Relaxed structures: Ti3FeIr2

Films of Ti3FeIr2 with (101) faces were cut to different thicknesses. Each has the bulk's composition, and bare surfaces. Indices refer to the conventional cell of the ordered crystal (P4/mmm). The in-plane lattice was held at the bulk's, and all atoms relaxed.

The (101) surface of Ti3FeIr2 (P4/mmm), 5.6 Å film, relaxed in r2SCAN:
12
Lattice="10.2821 0 0 0 2.9378 0 0 0 17.7458" pbc="T T F"
Ir 0.936 1.469 6.549
Ti 5.997 0 6.746
Ti 9.423 0 7.432
Fe 4.6 1.469 7.765
Ti 2.538 0 8.019
Ir 7.382 1.469 8.41
Ir 0.401 1.469 9.335
Ti 5.246 0 9.727
Fe 3.183 1.469 9.981
Ti 8.642 0 10.314
Ti 1.787 0 11
Ir 6.847 1.469 11.197

The (101) surface of Ti3FeIr2 (P4/mmm), 5.6 Å film, relaxed in PBEsol:
12
Lattice="10.2391 0 0 0 2.9143 0 0 0 17.7458" pbc="T T F"
Ir 0.937 1.457 6.557
Ti 5.967 0 6.758
Ti 9.374 0 7.441
Fe 4.58 1.457 7.775
Ti 2.517 0 8.021
Ir 7.34 1.457 8.425
Ir 0.411 1.457 9.321
Ti 5.233 0 9.725
Fe 3.171 1.457 9.971
Ti 8.615 0 10.305
Ti 1.783 0 10.988
Ir 6.813 1.457 11.188

The (101) surface of Ti3FeIr2 (P4/mmm), 5.6 Å film, relaxed in r2SCAN+rVV10:
12
Lattice="10.2541 0 0 0 2.9297 0 0 0 17.7458" pbc="T T F"
Ir 0.94 1.465 6.552
Ti 5.99 0 6.746
Ti 9.392 0 7.424
Fe 4.59 1.465 7.765
Ti 2.53 0 8.024
Ir 7.369 1.465 8.419
Ir 0.393 1.465 9.327
Ti 5.232 0 9.722
Fe 3.172 1.465 9.981
Ti 8.624 0 10.322
Ti 1.773 0 11
Ir 6.822 1.465 11.194

The (101) surface of Ti3FeIr2 (P4/mmm), 8.4 Å film, relaxed in r2SCAN:
18
Lattice="10.2821 0 0 0 2.9378 0 0 0 20.5396" pbc="T T F"
Ti 5.996 0 6.583
Ir 1.032 1.469 6.681
Ti 9.42 0 7.427
Fe 4.517 1.469 7.64
Ti 2.553 0 8.183
Ir 7.311 1.469 8.31
Ir 0.424 1.469 9.342
Ti 5.304 0 9.432
Ti 8.616 0 10.27
Fe 3.475 1.469 10.27
Ti 1.647 0 11.107
Ir 6.527 1.469 11.198
Ir 9.921 1.469 12.229
Ti 4.397 0 12.356
Fe 2.434 1.469 12.9
Ti 7.813 0 13.112
Ir 5.919 1.469 13.858
Ti 0.955 0 13.956

The (101) surface of Ti3FeIr2 (P4/mmm), 8.4 Å film, relaxed in PBEsol:
18
Lattice="10.2391 0 0 0 2.9143 0 0 0 20.5396" pbc="T T F"
Ti 5.973 0 6.635
Ir 1.041 1.457 6.689
Ti 9.367 0 7.389
Fe 4.515 1.457 7.68
Ti 2.549 0 8.199
Ir 7.304 1.457 8.353
Ir 0.367 1.457 9.297
Ti 5.295 0 9.481
Ti 8.58 0 10.27
Fe 3.461 1.457 10.27
Ti 1.626 0 11.058
Ir 6.554 1.457 11.243
Ir 9.856 1.457 12.186
Ti 4.372 0 12.341
Fe 2.406 1.457 12.859
Ti 7.793 0 13.15
Ti 0.949 0 13.905
Ir 5.88 1.457 13.851

The (101) surface of Ti3FeIr2 (P4/mmm), 8.4 Å film, relaxed in r2SCAN+rVV10:
18
Lattice="10.2541 0 0 0 2.9297 0 0 0 20.5396" pbc="T T F"
Ti 5.987 0 6.588
Ir 1.04 1.465 6.686
Ti 9.394 0 7.417
Fe 4.511 1.465 7.649
Ti 2.55 0 8.192
Ir 7.3 1.465 8.324
Ir 0.414 1.465 9.334
Ti 5.295 0 9.439
Ti 8.593 0 10.27
Fe 3.466 1.465 10.27
Ti 1.636 0 11.101
Ir 6.518 1.465 11.205
Ir 9.885 1.465 12.216
Ti 4.381 0 12.347
Fe 2.42 1.465 12.89
Ti 7.791 0 13.123
Ir 5.892 1.465 13.853
Ti 0.944 0 13.951

The (101) surface of Ti3FeIr2 (P4/mmm), 11.2 Å film, relaxed in r2SCAN:
24
Lattice="10.2821 0 0 0 2.9378 0 0 0 23.3333" pbc="T T F"
Ti 5.966 0 6.504
Ir 1.097 1.469 6.693
Ti 9.482 0 7.43
Fe 4.522 1.469 7.638
Ti 2.569 0 8.219
Ir 7.299 1.469 8.214
Ti 5.385 0 9.371
Ir 0.532 1.469 9.374
Ti 8.631 0 10.136
Fe 3.479 1.469 10.278
Ti 1.654 0 11.192
Ir 6.632 1.469 11.24
Ti 4.463 0 12.142
Ir 9.767 1.469 12.093
Fe 2.638 1.469 13.056
Ti 7.768 0 13.197
Ti 0.732 0 13.962
Ir 5.585 1.469 13.96
Ti 3.548 0 15.114
Ir 9.101 1.469 15.119
Fe 1.595 1.469 15.695
Ti 6.918 0 15.904
Ir 5.02 1.469 16.64
Ti 0.152 0 16.83

The (101) surface of Ti3FeIr2 (P4/mmm), 11.2 Å film, relaxed in PBEsol:
24
Lattice="10.2391 0 0 0 2.9143 0 0 0 23.3333" pbc="T T F"
Ti 5.956 0 6.566
Ir 1.086 1.457 6.721
Ti 9.422 0 7.448
Fe 4.499 1.457 7.654
Ti 2.546 0 8.244
Ir 7.274 1.457 8.281
Ti 5.334 0 9.404
Ir 0.492 1.457 9.371
Ti 8.58 0 10.176
Fe 3.429 1.457 10.273
Ti 1.651 0 11.187
Ir 6.58 1.457 11.247
Ti 4.44 0 12.146
Ir 9.751 1.457 12.086
Fe 2.663 1.457 13.06
Ti 7.751 0 13.157
Ti 0.757 0 13.929
Ir 5.6 1.457 13.962
Ti 3.546 0 15.089
Ir 9.057 1.457 15.053
Fe 1.593 1.457 15.679
Ti 6.909 0 15.885
Ir 5.006 1.457 16.612
Ti 0.136 0 16.768

The (101) surface of Ti3FeIr2 (P4/mmm), 11.2 Å film, relaxed in r2SCAN+rVV10:
24
Lattice="10.2541 0 0 0 2.9297 0 0 0 23.3333" pbc="T T F"
Ti 5.956 0 6.512
Ir 1.102 1.465 6.704
Ti 9.454 0 7.431
Fe 4.51 1.465 7.645
Ti 2.564 0 8.231
Ir 7.283 1.465 8.231
Ti 5.37 0 9.378
Ir 0.527 1.465 9.376
Ti 8.609 0 10.141
Fe 3.469 1.465 10.281
Ti 1.649 0 11.192
Ir 6.612 1.465 11.241
Ti 4.452 0 12.141
Ir 9.743 1.465 12.092
Fe 2.631 1.465 13.052
Ti 7.746 0 13.192
Ti 0.731 0 13.956
Ir 5.574 1.465 13.957
Ti 3.536 0 15.103
Ir 9.071 1.465 15.103
Fe 1.59 1.465 15.688
Ti 6.901 0 15.902
Ir 4.999 1.465 16.629
Ti 0.145 0 16.821

The (101) surface of Ti3FeIr2 (P4/mmm), 14.0 Å film, relaxed in r2SCAN:
30
Lattice="10.2821 0 0 0 2.9378 0 0 0 26.1271" pbc="T T F"
Ti 6.076 0 6.537
Ir 1.071 1.469 6.679
Ti 9.466 0 7.464
Fe 4.548 1.469 7.583
Ti 2.558 0 8.175
Ir 7.366 1.469 8.287
Ti 5.346 0 9.323
Ir 0.487 1.469 9.363
Fe 3.446 1.469 10.23
Ti 8.611 0 10.321
Ti 1.663 0 11.153
Ir 6.473 1.469 11.188
Ti 4.452 0 12.099
Ir 9.988 1.469 12.153
Ti 7.783 0 13.064
Fe 2.642 1.469 13.064
Ti 0.833 0 14.028
Ir 5.578 1.469 13.974
Ir 9.094 1.469 14.939
Ti 3.621 0 14.974
Ti 6.955 0 15.806
Fe 1.838 1.469 15.897
Ti 10.221 0 16.804
Ir 4.797 1.469 16.764
Ir 8.2 1.469 17.84
Ti 2.726 0 17.952
Fe 0.736 1.469 18.544
Ti 6.1 0 18.663
Ir 4.214 1.469 19.448
Ti 9.49 0 19.59

The (101) surface of Ti3FeIr2 (P4/mmm), 14.0 Å film, relaxed in PBEsol:
30
Lattice="10.2391 0 0 0 2.9143 0 0 0 26.1271" pbc="T T F"
Ti 5.996 0 6.565
Ir 1.078 1.457 6.728
Ti 9.414 0 7.474
Fe 4.506 1.457 7.627
Ti 2.545 0 8.23
Ir 7.295 1.457 8.297
Ti 5.321 0 9.369
Ir 0.479 1.457 9.377
Ti 8.585 0 10.248
Fe 3.429 1.457 10.265
Ti 1.661 0 11.174
Ir 6.508 1.457 11.216
Ti 4.447 0 12.121
Ir 9.881 1.457 12.132
Ti 7.751 0 13.064
Fe 2.631 1.457 13.064
Ti 0.815 0 14.006
Ir 5.62 1.457 13.995
Ir 8.993 1.457 14.911
Ti 3.601 0 14.953
Ti 6.916 0 15.879
Fe 1.833 1.457 15.862
Ir 4.783 1.457 16.75
Ti 10.181 0 16.758
Ir 8.206 1.457 17.83
Ti 2.718 0 17.897
Fe 0.756 1.457 18.5
Ti 6.087 0 18.653
Ir 4.184 1.457 19.399
Ti 9.505 0 19.562

The (101) surface of Ti3FeIr2 (P4/mmm), 14.0 Å film, relaxed in r2SCAN+rVV10:
30
Lattice="10.2541 0 0 0 2.9297 0 0 0 26.1271" pbc="T T F"
Ti 6.084 0 6.553
Ir 1.084 1.465 6.688
Ti 9.448 0 7.46
Fe 4.548 1.465 7.595
Ti 2.558 0 8.188
Ir 7.369 1.465 8.314
Ti 5.338 0 9.331
Ir 0.471 1.465 9.364
Fe 3.434 1.465 10.232
Ti 8.589 0 10.343
Ti 1.656 0 11.154
Ir 6.45 1.465 11.196
Ti 4.433 0 12.097
Ir 9.967 1.465 12.16
Ti 7.762 0 13.064
Fe 2.635 1.465 13.064
Ti 0.837 0 14.03
Ir 5.557 1.465 13.967
Ir 9.074 1.465 14.931
Ti 3.614 0 14.973
Ti 6.935 0 15.784
Fe 1.836 1.465 15.895
Ti 10.186 0 16.796
Ir 4.799 1.465 16.763
Ir 8.155 1.465 17.813
Ti 2.712 0 17.939
Fe 0.721 1.465 18.532
Ti 6.076 0 18.667
Ir 4.186 1.465 19.439
Ti 9.44 0 19.574
